Relaxed structures: ZnSiN2

In ZnSiN2, one Si atom in 8 was replaced by B, Al or Ge. All runs used one cell of 32 atoms, in which the atoms and the lattice relaxed.

B substituting for Si in ZnSiN2 (Pna21), 1 in 8, spin-polarized, relaxed in PBE (VASP):
32
Lattice="-5.2438 0.0036 -5.0199 5.2461 -0.0038 -5.0223 0.0056 -6.277 -5.0212" pbc="T T T"
Zn 0.41 -5.529 -12.572
N -2.855 -5.774 -11.856
N 2.333 -5.662 -11.782
N -0.247 -3.739 -11.824
Si -2.978 -5.532 -10.117
Si -0.36 -3.927 -10.084
Si 2.258 -5.516 -10.024
Zn -0.472 -0.788 -10.022
N -4.657 -5.324 -9.618
N 0.567 -5.334 -9.59
N -2.05 -4.108 -9.63
N 3.199 -4.094 -9.581
N 0.311 -2.525 -9.307
Zn -2.205 -3.892 -7.554
Si 0.334 -2.329 -7.564
B -2.247 -0.774 -7.569
Zn 0.482 -5.51 -7.543
Zn 3.054 -3.946 -7.532
Si 2.995 -0.788 -7.548
N 2.028 -2.176 -7.064
N -3.125 -2.067 -7.139
N -0.687 -0.945 -7.147
N -0.299 -3.762 -6.795
Si -0.367 -3.923 -5.053
Zn -3.038 -2.346 -5.094
Zn -0.458 -0.78 -5.1
Zn 2.217 -2.332 -4.999
N 0.299 -2.505 -4.289
N -2.327 -0.632 -4.266
N 2.92 -0.616 -4.146
Si 0.419 -2.309 -2.547
N -0.571 -0.948 -2.044

Al substituting for Si in ZnSiN2 (Pna21), 1 in 8, spin-polarized, relaxed in PBE (VASP):
32
Lattice="-5.3233 -0.0042 -5.0785 5.3254 0.0044 -5.0807 -0.004 -6.3298 -5.0795" pbc="T T T"
Zn 0.446 -5.545 -12.714
N 2.37 -5.692 -11.978
N -0.337 -3.8 -11.936
Si -3.059 -5.515 -10.182
Si 2.281 -5.544 -10.225
Si -0.392 -3.959 -10.181
Zn -0.451 -0.783 -10.181
N -4.754 -5.36 -9.69
N 0.588 -5.355 -9.718
N -2.078 -4.125 -9.685
N 3.24 -4.138 -9.72
N 0.295 -2.549 -9.394
Si 3.051 -0.784 -7.662
Zn 0.456 -5.541 -7.644
Zn 3.093 -3.967 -7.65
Zn -2.215 -3.94 -7.634
Si 0.409 -2.367 -7.638
Al -2.27 -0.798 -7.644
N 2.113 -2.209 -7.19
N -3.299 -2.285 -7.141
N -0.471 -0.958 -7.139
N -0.294 -3.778 -6.861
N 2.314 -5.626 -6.829
Si -0.391 -3.96 -5.112
Zn -3.12 -2.376 -5.106
Zn 2.217 -2.373 -5.097
Zn -0.438 -0.786 -5.099
N 2.963 -0.626 -4.426
N 0.286 -2.555 -4.319
N -2.368 -0.615 -4.335
Si 0.366 -2.398 -2.56
N -0.579 -0.969 -2.107
